Relaxed structures: Lu2Cu2In

Films of Lu2Cu2In were cut with (100) or (101) faces. Each has the bulk's composition, and bare surfaces. The in-plane lattice was held at the bulk's, and all atoms relaxed.

The (101) surface of Lu2Cu2In (P4/mbm), 9.8 Å film, relaxed in r2SCAN:
30
Lattice="7.2913 0 0 0 8.1803 0 0 0 22.3068" pbc="T T F"
Lu 5.981 2.001 6.729
Cu 2.6 6.773 6.786
In 7.273 7.29 7.15
Cu 4.592 7.984 7.512
Lu 1.275 4.428 7.685
Lu 4.892 5.298 8.095
Cu 0.923 1.592 8.239
In 3.567 2.381 8.574
Cu 6.464 3.215 9.054
Lu 2.43 7.65 9.315
Lu 6.057 0.512 9.801
Cu 2.782 4.863 9.933
In 0.019 5.695 10.279
Cu 4.557 6.442 10.668
Lu 1.271 2.697 10.911
Lu 4.917 3.706 11.395
Cu 0.912 8.142 11.639
In 3.665 0.708 12.028
Cu 6.428 1.541 12.374
Lu 2.412 5.891 12.505
Lu 6.076 6.934 12.992
Cu 2.819 3.189 13.253
In 7.212 4.023 13.732
Cu 4.569 4.812 14.068
Lu 1.246 1.106 14.212
Lu 4.92 1.975 14.621
Cu 0.946 6.6 14.795
In 3.628 7.294 15.157
Cu 6.246 7.811 15.521
Lu 2.335 4.403 15.577

The (101) surface of Lu2Cu2In (P4/mbm), 9.8 Å film, relaxed in PBEsol:
30
Lattice="7.2347 0 0 0 8.1137 0 0 0 22.3068" pbc="T T F"
Lu 5.939 2 6.758
Cu 2.581 6.703 6.817
In 7.216 7.226 7.187
Cu 4.553 7.934 7.533
Lu 1.267 4.379 7.713
Lu 4.851 5.256 8.126
Cu 0.922 1.574 8.256
In 3.547 2.349 8.626
Cu 6.409 3.188 9.08
Lu 2.407 7.581 9.33
Lu 6.014 0.505 9.81
Cu 2.757 4.819 9.938
In 0.019 5.642 10.3
Cu 4.523 6.393 10.674
Lu 1.258 2.675 10.912
Lu 4.876 3.677 11.395
Cu 0.906 8.072 11.633
In 3.636 0.709 12.006
Cu 6.374 1.533 12.369
Lu 2.396 5.846 12.497
Lu 6.024 6.885 12.976
Cu 2.791 3.163 13.227
In 7.164 4.003 13.681
Cu 4.54 4.778 14.05
Lu 1.233 1.096 14.181
Lu 4.884 1.973 14.594
Cu 0.935 6.532 14.774
In 3.598 7.24 15.12
Lu 2.321 4.352 15.548
Cu 6.198 7.762 15.49
